Relaxed structures: Sr2HgAsSb

Films of Sr2HgAsSb were cut with (010) or (110) faces. Each has the bulk's composition, and bare surfaces. Indices refer to the conventional cell of the ordered crystal (Cmc21). The in-plane lattice was held at the bulk's, and all atoms relaxed.

The (010) surface of Sr2HgAsSb (Cmc21), 16.7 Å film, relaxed in HSE06:
20
Lattice="7.9975 0 0 0 4.6049 0 0 0 28.6259" pbc="T T F"
Sr 3.095 2.302 6.778
As 6.044 2.302 7.033
Hg 5.458 0 8.27
Sb 2.318 0 8.83
Sr 7.935 2.302 9.446
Sr 4.059 2.302 10.624
Sb 6.328 0 11.334
Hg 1.229 0 11.73
As 2.053 2.302 12.952
Sr 7.026 2.302 13.74
Sr 3.027 0 14.885
As 6.052 0 15.673
Hg 5.228 2.302 16.895
Sb 2.33 2.302 17.292
Sr 0.06 0 18.002
Sr 3.936 0 19.18
Sb 6.317 2.302 19.796
Hg 1.459 2.302 20.356
As 2.045 0 21.593
Sr 7.094 0 21.848

The (010) surface of Sr2HgAsSb (Cmc21), 16.7 Å film, relaxed in PBEsol:
20
Lattice="7.8749 0 0 0 4.5759 0 0 0 28.6259" pbc="T T F"
Sr 3.038 2.288 6.875
As 5.958 2.288 7.172
Hg 5.357 0 8.424
Sb 2.27 0 8.907
Sr 7.812 2.288 9.563
Sr 3.999 2.288 10.674
Sb 6.208 0 11.436
Hg 1.231 0 11.757
As 2.034 2.288 12.986
Sr 6.939 2.288 13.786
Sr 3.002 0 14.84
As 5.971 0 15.64
Hg 5.169 2.288 16.869
Sb 2.27 2.288 17.19
Sr 0.062 0 17.952
Sr 3.874 0 19.063
Sb 6.207 2.288 19.719
Hg 1.42 2.288 20.202
As 2.02 0 21.454
Sr 6.975 0 21.751

The (010) surface of Sr2HgAsSb (Cmc21), 16.7 Å film, relaxed in r2SCAN:
20
Lattice="7.9865 0 0 0 4.6172 0 0 0 28.6259" pbc="T T F"
Sr 3.092 2.309 6.769
As 6.046 2.309 7.042
Hg 5.456 0 8.279
Sb 2.3 0 8.814
Sr 7.922 2.309 9.468
Sr 4.048 2.309 10.611
Sb 6.303 0 11.361
Hg 1.224 0 11.729
As 2.061 2.309 12.951
Sr 7.029 2.309 13.76
Sr 3.035 0 14.866
As 6.055 0 15.675
Hg 5.218 2.309 16.897
Sb 2.309 2.309 17.264
Sr 0.055 0 18.015
Sr 3.929 0 19.158
Sb 6.293 2.309 19.812
Hg 1.463 2.309 20.347
As 2.053 0 21.584
Sr 7.085 0 21.857

The (110) surface of Sr2HgAsSb (Cmc21), 8.8 Å film, relaxed in HSE06:
20
Lattice="7.9975 0 0 0 8.8028 0 0 0 21.5364" pbc="T T F"
Sr 3.918 8.421 6.544
As 2.171 6.133 6.991
Sr 7.385 5.335 7.568
Sb 2.297 2.061 7.96
Hg 1.175 8.208 8.268
Hg 5.099 2.173 8.452
Sb 6.32 8.306 8.721
Sr 3.111 4.941 9.688
As 6.057 4.055 9.986
Sr 0.014 1.83 10.462
Sr 4.013 0.63 11.074
As 2.058 7.208 11.55
Sr 7.11 6.322 11.849
Sb 2.321 2.957 12.815
Hg 1.1 0.287 13.085
Hg 5.174 3.054 13.269
Sb 6.296 0.399 13.577
Sr 3.386 5.928 13.969
As 6.169 5.129 14.546
Sr 7.917 2.841 14.992

The (110) surface of Sr2HgAsSb (Cmc21), 8.8 Å film, relaxed in PBEsol:
20
Lattice="7.8749 0 0 0 8.6563 0 0 0 21.5364" pbc="T T F"
Sr 3.829 8.23 6.603
As 2.156 5.918 7.076
Sr 7.262 5.135 7.642
Sb 2.218 1.976 8.008
Hg 5.041 2.105 8.422
Hg 1.266 7.923 8.564
Sb 6.225 8.101 8.752
Sr 3.038 4.795 9.752
As 5.934 3.943 10.088
Sr 0.002 1.739 10.503
Sr 3.94 0.68 11.033
As 1.997 7.132 11.448
Sr 6.976 6.281 11.784
Sb 2.287 2.974 12.785
Hg 5.204 3.152 12.973
Hg 1.103 0.314 13.114
Sb 6.155 0.443 13.528
Sr 3.324 5.94 13.894
As 6.093 5.157 14.461
Sr 7.767 2.845 14.933

The (110) surface of Sr2HgAsSb (Cmc21), 8.8 Å film, relaxed in r2SCAN:
20
Lattice="7.9865 0 0 0 8.7993 0 0 0 21.5364" pbc="T T F"
Sr 3.905 8.435 6.537
As 2.185 6.122 6.993
Sr 7.393 5.285 7.567
Sb 2.268 2.071 7.962
Hg 1.174 8.189 8.279
Hg 5.089 2.167 8.441
Sb 6.297 8.268 8.724
Sr 3.12 4.943 9.694
As 6.057 4.039 10.003
Sr 0.007 1.794 10.471
Sr 4 0.665 11.066
As 2.064 7.22 11.533
Sr 7.113 6.316 11.842
Sb 2.303 2.99 12.813
Hg 1.096 0.292 13.096
Hg 5.167 3.069 13.257
Sb 6.261 0.388 13.575
Sr 3.4 5.973 13.97
As 6.178 5.136 14.543
Sr 7.899 2.823 15
